Relaxed structures: TaMo

Biaxial strain was applied to TaMo in the (111) plane. Positive strain is tensile. The atoms and the rest of the lattice relaxed, so that the only stress is the imposed one.

TaMo (Pm-3m), +0.5% biaxial strain in the (111) plane, relaxed in PBE (VASP):
{"group": "R-3m", "cell": {"a": 4.59, "c": 5.562}, "sites": [["Mo", "3a", 0, 0, 0], ["Ta", "3b", 0, 0, 0.5]]}

TaMo (Pm-3m), +0.5% biaxial strain in the (111) plane, relaxed in revPBE (ABINIT):
{"group": "R-3m", "cell": {"a": 4.607, "c": 5.582}, "sites": [["Mo", "3a", 0, 0, 0], ["Ta", "3b", 0, 0, 0.5]]}

TaMo (Pm-3m), +0.5% biaxial strain in the (111) plane, relaxed in vdW-DF-cx (SIESTA):
{"group": "R-3m", "cell": {"a": 4.554, "c": 5.519}, "sites": [["Mo", "3a", 0, 0, 0], ["Ta", "3b", 0, 0, 0.5]]}

TaMo (Pm-3m), +1% biaxial strain in the (111) plane, relaxed in PBE (VASP):
{"group": "R-3m", "cell": {"a": 4.613, "c": 5.533}, "sites": [["Mo", "3a", 0, 0, 0], ["Ta", "3b", 0, 0, 0.5]]}

TaMo (Pm-3m), +1% biaxial strain in the (111) plane, relaxed in revPBE (ABINIT):
{"group": "R-3m", "cell": {"a": 4.63, "c": 5.553}, "sites": [["Mo", "3a", 0, 0, 0], ["Ta", "3b", 0, 0, 0.5]]}

TaMo (Pm-3m), +1% biaxial strain in the (111) plane, relaxed in vdW-DF-cx (SIESTA):
{"group": "R-3m", "cell": {"a": 4.577, "c": 5.491}, "sites": [["Mo", "3a", 0, 0, 0], ["Ta", "3b", 0, 0, 0.5]]}

TaMo (Pm-3m), +1.5% biaxial strain in the (111) plane, relaxed in PBE (VASP):
{"group": "R-3m", "cell": {"a": 4.636, "c": 5.507}, "sites": [["Mo", "3a", 0, 0, 0], ["Ta", "3b", 0, 0, 0.5]]}

TaMo (Pm-3m), +1.5% biaxial strain in the (111) plane, relaxed in revPBE (ABINIT):
{"group": "R-3m", "cell": {"a": 4.653, "c": 5.527}, "sites": [["Mo", "3a", 0, 0, 0], ["Ta", "3b", 0, 0, 0.5]]}

TaMo (Pm-3m), +1.5% biaxial strain in the (111) plane, relaxed in r2SCAN (VASP):
{"group": "R-3m", "cell": {"a": 4.621, "c": 5.484}, "sites": [["Mo", "3a", 0, 0, 0], ["Ta", "3b", 0, 0, 0.5]]}

TaMo (Pm-3m), +1.5% biaxial strain in the (111) plane, relaxed in vdW-DF-cx (SIESTA):
{"group": "R-3m", "cell": {"a": 4.6, "c": 5.465}, "sites": [["Mo", "3a", 0, 0, 0], ["Ta", "3b", 0, 0, 0.5]]}

TaMo (Pm-3m), +1.5% biaxial strain in the (111) plane, other dimensions held, relaxed in PBE (VASP):
{"group": "R-3m", "cell": {"a": 4.636, "c": 5.594}, "sites": [["Mo", "3a", 0, 0, 0], ["Ta", "3b", 0, 0, 0.5]]}

TaMo (Pm-3m), +1.5% biaxial strain in the (111) plane, other dimensions held, relaxed in revPBE (ABINIT):
{"group": "R-3m", "cell": {"a": 4.653, "c": 5.615}, "sites": [["Mo", "3a", 0, 0, 0], ["Ta", "3b", 0, 0, 0.5]]}

TaMo (Pm-3m), +1.5% biaxial strain in the (111) plane, other dimensions held, relaxed in vdW-DF-cx (SIESTA):
{"group": "R-3m", "cell": {"a": 4.6, "c": 5.55}, "sites": [["Mo", "3a", 0, 0, 0], ["Ta", "3b", 0, 0, 0.5]]}
